Relaxed structures: C3Si

Biaxial strain was applied to C3Si in the (001) plane. Positive strain is tensile. The atoms and the rest of the lattice relaxed, so that the only stress is the imposed one.

C3Si (Pmma), relaxed in HSE06 (VASP):
{"group": "Pmma", "cell": {"a": 2.789, "b": 2.8, "c": 8.108}, "sites": [["C", "2e", 0.25, 0, 0.0539], ["C", "2e", 0.25, 0, 0.5522], ["C", "2f", 0.25, 0.5, 0.1592], ["Si", "2f", 0.25, 0.5, 0.6961]]}

C3Si (Pmma), relaxed in r2SCAN-L (VASP):
{"group": "Pmma", "cell": {"a": 2.809, "b": 2.821, "c": 8.126}, "sites": [["C", "2e", 0.25, 0, 0.0541], ["C", "2e", 0.25, 0, 0.5534], ["C", "2f", 0.25, 0.5, 0.1608], ["Si", "2f", 0.25, 0.5, 0.6958]]}

C3Si (Pmma), relaxed in rSCAN (GPAW):
{"group": "Pmma", "cell": {"a": 2.799, "b": 2.811, "c": 8.125}, "sites": [["C", "2e", 0.25, 0, 0.0541], ["C", "2e", 0.25, 0, 0.5527], ["C", "2f", 0.25, 0.5, 0.1599], ["Si", "2f", 0.25, 0.5, 0.6959]]}

C3Si (Pmma), relaxed in r2SCANh (VASP):
{"group": "Pmma", "cell": {"a": 2.797, "b": 2.809, "c": 8.108}, "sites": [["C", "2e", 0.25, 0, 0.0541], ["C", "2e", 0.25, 0, 0.5529], ["C", "2f", 0.25, 0.5, 0.1603], ["Si", "2f", 0.25, 0.5, 0.6958]]}

C3Si (Pmma), relaxed in LDA (SIESTA):
{"group": "Pmma", "cell": {"a": 2.789, "b": 2.8, "c": 8.116}, "sites": [["C", "2e", 0.25, 0, 0.054], ["C", "2e", 0.25, 0, 0.5517], ["C", "2f", 0.25, 0.5, 0.1588], ["Si", "2f", 0.25, 0.5, 0.6962]]}

C3Si (Pmma), +1.5% biaxial strain in the (001) plane, relaxed in HSE06 (VASP):
{"group": "Pmma", "cell": {"a": 2.831, "b": 2.842, "c": 8.056}, "sites": [["C", "2e", 0.25, 0, 0.0541], ["C", "2e", 0.25, 0, 0.5528], ["C", "2f", 0.25, 0.5, 0.1601], ["Si", "2f", 0.25, 0.5, 0.6959]]}

C3Si (Pmma), +1.5% biaxial strain in the (001) plane, relaxed in PBEsol (VASP):
{"group": "Pmma", "cell": {"a": 2.834, "b": 2.847, "c": 8.087}, "sites": [["C", "2e", 0.25, 0, 0.054], ["C", "2e", 0.25, 0, 0.5523], ["C", "2f", 0.25, 0.5, 0.1592], ["Si", "2f", 0.25, 0.5, 0.6961]]}

C3Si (Pmma), +1.5% biaxial strain in the (001) plane, relaxed in r2SCAN (VASP):
{"group": "Pmma", "cell": {"a": 2.847, "b": 2.859, "c": 8.074}, "sites": [["C", "2e", 0.25, 0, 0.0544], ["C", "2e", 0.25, 0, 0.5537], ["C", "2f", 0.25, 0.5, 0.1615], ["Si", "2f", 0.25, 0.5, 0.6956]]}

C3Si (Pmma), +1.5% biaxial strain in the (001) plane, relaxed in r2SCAN-L (VASP):
{"group": "Pmma", "cell": {"a": 2.851, "b": 2.863, "c": 8.074}, "sites": [["C", "2e", 0.25, 0, 0.0543], ["C", "2e", 0.25, 0, 0.5541], ["C", "2f", 0.25, 0.5, 0.1618], ["Si", "2f", 0.25, 0.5, 0.6956]]}

C3Si (Pmma), +1.5% biaxial strain in the (001) plane, relaxed in rSCAN (GPAW):
{"group": "Pmma", "cell": {"a": 2.841, "b": 2.853, "c": 8.074}, "sites": [["C", "2e", 0.25, 0, 0.0542], ["C", "2e", 0.25, 0, 0.5534], ["C", "2f", 0.25, 0.5, 0.1609], ["Si", "2f", 0.25, 0.5, 0.6958]]}

C3Si (Pmma), +1.5% biaxial strain in the (001) plane, relaxed in r2SCANh (VASP):
{"group": "Pmma", "cell": {"a": 2.839, "b": 2.851, "c": 8.057}, "sites": [["C", "2e", 0.25, 0, 0.0543], ["C", "2e", 0.25, 0, 0.5535], ["C", "2f", 0.25, 0.5, 0.1612], ["Si", "2f", 0.25, 0.5, 0.6956]]}

C3Si (Pmma), +1.5% biaxial strain in the (001) plane, relaxed in LDA (SIESTA):
{"group": "Pmma", "cell": {"a": 2.831, "b": 2.842, "c": 8.061}, "sites": [["C", "2e", 0.25, 0, 0.0542], ["C", "2e", 0.25, 0, 0.5523], ["C", "2f", 0.25, 0.5, 0.1596], ["Si", "2f", 0.25, 0.5, 0.696]]}

C3Si (Pmma), +3% biaxial strain in the (001) plane, relaxed in HSE06 (VASP):
{"group": "Pmma", "cell": {"a": 2.873, "b": 2.884, "c": 8.004}, "sites": [["C", "2e", 0.25, 0, 0.0543], ["C", "2e", 0.25, 0, 0.5535], ["C", "2f", 0.25, 0.5, 0.161], ["Si", "2f", 0.25, 0.5, 0.6957]]}

C3Si (Pmma), +3% biaxial strain in the (001) plane, relaxed in PBEsol (VASP):
{"group": "Pmma", "cell": {"a": 2.876, "b": 2.889, "c": 8.031}, "sites": [["C", "2e", 0.25, 0, 0.0542], ["C", "2e", 0.25, 0, 0.5529], ["C", "2f", 0.25, 0.5, 0.1601], ["Si", "2f", 0.25, 0.5, 0.6959]]}

C3Si (Pmma), +3% biaxial strain in the (001) plane, relaxed in r2SCAN (VASP):
{"group": "Pmma", "cell": {"a": 2.889, "b": 2.901, "c": 8.024}, "sites": [["C", "2e", 0.25, 0, 0.0546], ["C", "2e", 0.25, 0, 0.5544], ["C", "2f", 0.25, 0.5, 0.1625], ["Si", "2f", 0.25, 0.5, 0.6954]]}

C3Si (Pmma), +3% biaxial strain in the (001) plane, relaxed in r2SCAN-L (VASP):
{"group": "Pmma", "cell": {"a": 2.893, "b": 2.905, "c": 8.023}, "sites": [["C", "2e", 0.25, 0, 0.0545], ["C", "2e", 0.25, 0, 0.5548], ["C", "2f", 0.25, 0.5, 0.1627], ["Si", "2f", 0.25, 0.5, 0.6955]]}

C3Si (Pmma), +3% biaxial strain in the (001) plane, relaxed in rSCAN (GPAW):
{"group": "Pmma", "cell": {"a": 2.883, "b": 2.895, "c": 8.023}, "sites": [["C", "2e", 0.25, 0, 0.0545], ["C", "2e", 0.25, 0, 0.5541], ["C", "2f", 0.25, 0.5, 0.1619], ["Si", "2f", 0.25, 0.5, 0.6956]]}

C3Si (Pmma), +3% biaxial strain in the (001) plane, relaxed in r2SCANh (VASP):
{"group": "Pmma", "cell": {"a": 2.881, "b": 2.893, "c": 8.007}, "sites": [["C", "2e", 0.25, 0, 0.0545], ["C", "2e", 0.25, 0, 0.5542], ["C", "2f", 0.25, 0.5, 0.1622], ["Si", "2f", 0.25, 0.5, 0.6955]]}

C3Si (Pmma), +3% biaxial strain in the (001) plane, relaxed in LDA (SIESTA):
{"group": "Pmma", "cell": {"a": 2.873, "b": 2.884, "c": 8.004}, "sites": [["C", "2e", 0.25, 0, 0.0544], ["C", "2e", 0.25, 0, 0.5528], ["C", "2f", 0.25, 0.5, 0.1604], ["Si", "2f", 0.25, 0.5, 0.6959]]}

C3Si (Pmma), +4.5% biaxial strain in the (001) plane, relaxed in HSE06 (VASP):
{"group": "Pmma", "cell": {"a": 2.914, "b": 2.926, "c": 7.952}, "sites": [["C", "2e", 0.25, 0, 0.0545], ["C", "2e", 0.25, 0, 0.5541], ["C", "2f", 0.25, 0.5, 0.162], ["Si", "2f", 0.25, 0.5, 0.6956]]}

C3Si (Pmma), +4.5% biaxial strain in the (001) plane, relaxed in PBEsol (VASP):
{"group": "Pmma", "cell": {"a": 2.918, "b": 2.931, "c": 7.974}, "sites": [["C", "2e", 0.25, 0, 0.0543], ["C", "2e", 0.25, 0, 0.5536], ["C", "2f", 0.25, 0.5, 0.1611], ["Si", "2f", 0.25, 0.5, 0.6958]]}

C3Si (Pmma), +4.5% biaxial strain in the (001) plane, relaxed in r2SCAN (VASP):
{"group": "Pmma", "cell": {"a": 2.931, "b": 2.943, "c": 7.973}, "sites": [["C", "2e", 0.25, 0, 0.0548], ["C", "2e", 0.25, 0, 0.5551], ["C", "2f", 0.25, 0.5, 0.1635], ["Si", "2f", 0.25, 0.5, 0.6953]]}

C3Si (Pmma), +4.5% biaxial strain in the (001) plane, relaxed in r2SCAN-L (VASP):
{"group": "Pmma", "cell": {"a": 2.936, "b": 2.948, "c": 7.971}, "sites": [["C", "2e", 0.25, 0, 0.0547], ["C", "2e", 0.25, 0, 0.5555], ["C", "2f", 0.25, 0.5, 0.1638], ["Si", "2f", 0.25, 0.5, 0.6953]]}

C3Si (Pmma), +4.5% biaxial strain in the (001) plane, relaxed in rSCAN (GPAW):
{"group": "Pmma", "cell": {"a": 2.925, "b": 2.937, "c": 7.972}, "sites": [["C", "2e", 0.25, 0, 0.0547], ["C", "2e", 0.25, 0, 0.5548], ["C", "2f", 0.25, 0.5, 0.1629], ["Si", "2f", 0.25, 0.5, 0.6954]]}

C3Si (Pmma), +4.5% biaxial strain in the (001) plane, relaxed in r2SCANh (VASP):
{"group": "Pmma", "cell": {"a": 2.923, "b": 2.935, "c": 7.956}, "sites": [["C", "2e", 0.25, 0, 0.0547], ["C", "2e", 0.25, 0, 0.5549], ["C", "2f", 0.25, 0.5, 0.1632], ["Si", "2f", 0.25, 0.5, 0.6953]]}

C3Si (Pmma), +4.5% biaxial strain in the (001) plane, relaxed in LDA (SIESTA):
{"group": "Pmma", "cell": {"a": 2.914, "b": 2.926, "c": 7.948}, "sites": [["C", "2e", 0.25, 0, 0.0546], ["C", "2e", 0.25, 0, 0.5535], ["C", "2f", 0.25, 0.5, 0.1613], ["Si", "2f", 0.25, 0.5, 0.6958]]}

C3Si (Pmma), +4.5% biaxial strain in the (001) plane, other dimensions held, relaxed in HSE06 (VASP):
{"group": "Pmma", "cell": {"a": 2.914, "b": 2.926, "c": 8.108}, "sites": [["C", "2e", 0.25, 0, 0.0544], ["C", "2e", 0.25, 0, 0.5541], ["C", "2f", 0.25, 0.5, 0.1619], ["Si", "2f", 0.25, 0.5, 0.6956]]}

C3Si (Pmma), +4.5% biaxial strain in the (001) plane, other dimensions held, relaxed in PBEsol (VASP):
{"group": "Pmma", "cell": {"a": 2.918, "b": 2.931, "c": 8.143}, "sites": [["C", "2e", 0.25, 0, 0.0543], ["C", "2e", 0.25, 0, 0.5536], ["C", "2f", 0.25, 0.5, 0.161], ["Si", "2f", 0.25, 0.5, 0.6958]]}

C3Si (Pmma), +4.5% biaxial strain in the (001) plane, other dimensions held, relaxed in r2SCAN (VASP):
{"group": "Pmma", "cell": {"a": 2.931, "b": 2.943, "c": 8.124}, "sites": [["C", "2e", 0.25, 0, 0.0547], ["C", "2e", 0.25, 0, 0.5551], ["C", "2f", 0.25, 0.5, 0.1635], ["Si", "2f", 0.25, 0.5, 0.6953]]}

C3Si (Pmma), +4.5% biaxial strain in the (001) plane, other dimensions held, relaxed in r2SCAN-L (VASP):
{"group": "Pmma", "cell": {"a": 2.936, "b": 2.948, "c": 8.126}, "sites": [["C", "2e", 0.25, 0, 0.0546], ["C", "2e", 0.25, 0, 0.5555], ["C", "2f", 0.25, 0.5, 0.1637], ["Si", "2f", 0.25, 0.5, 0.6953]]}

C3Si (Pmma), +4.5% biaxial strain in the (001) plane, other dimensions held, relaxed in rSCAN (GPAW):
{"group": "Pmma", "cell": {"a": 2.925, "b": 2.937, "c": 8.125}, "sites": [["C", "2e", 0.25, 0, 0.0546], ["C", "2e", 0.25, 0, 0.5547], ["C", "2f", 0.25, 0.5, 0.1629], ["Si", "2f", 0.25, 0.5, 0.6954]]}

C3Si (Pmma), +4.5% biaxial strain in the (001) plane, other dimensions held, relaxed in r2SCANh (VASP):
{"group": "Pmma", "cell": {"a": 2.923, "b": 2.935, "c": 8.107}, "sites": [["C", "2e", 0.25, 0, 0.0547], ["C", "2e", 0.25, 0, 0.5549], ["C", "2f", 0.25, 0.5, 0.1632], ["Si", "2f", 0.25, 0.5, 0.6953]]}

C3Si (Pmma), +4.5% biaxial strain in the (001) plane, other dimensions held, relaxed in LDA (SIESTA):
{"group": "Pmma", "cell": {"a": 2.914, "b": 2.926, "c": 8.116}, "sites": [["C", "2e", 0.25, 0, 0.0545], ["C", "2e", 0.25, 0, 0.5534], ["C", "2f", 0.25, 0.5, 0.1612], ["Si", "2f", 0.25, 0.5, 0.6958]]}
